HfNbGa4 (Pmmm)

This crystal was modelled from HfVGa4 (Pmmm; itself made from HfB2 by substitution) by replacing V by Nb.

Method
PBE: plane-wave DFT (GPAW), gave the structure
PET-OMat-S: machine-learned potential, relaxed for itself

Computing times, on virtual CPUs of a shared server
Method | k-points | One run
PBE (GPAW) | 9×12×4 | 2.1 min on 2 CPUs
PET-OMat-S | n/a | under 1 s on 1 CPU
One run is the wall time to compute the 6-atom cell from scratch, at fixed geometry with those k-points, plus any analysis of its bands, orbitals and charges, which differs between methods.

The density of states is a broadened average over interpolated bands, and can be 20% or more from the value at the Fermi level itself.

Structure
The crystal is orthorhombic (Pmmm). Its primitive cell in POSCAR format:
HfNbGa4
1.0
4.0685 0 0
0 2.924 0
0 0 8.7638
Nb Ga Hf
1 4 1
Direct
0 0 0
0.5 0.5 0.1558
0 0.5 0.3296
0 0.5 0.6704
0.5 0.5 0.8442
0.5 0 0.5

Stability
At 0 K, PET-OMat-S finds no imaginary vibration in a supercell of 48 atoms.

Properties
Property | Method and value
Formation energy (eV/atom) | PBE gives −0.203, PET-OMat-S gives −0.198
Volume per atom (Å³) | PBE gives 17.38, PET-OMat-S gives 17.32
Bulk modulus (GPa) | PET-OMat-S gives 103
Density of states at E_F (states/eV per atom) | PBE gives 0.44

It has no band gap in PBE, and the states at the Fermi level are mainly Nb d and Hf d.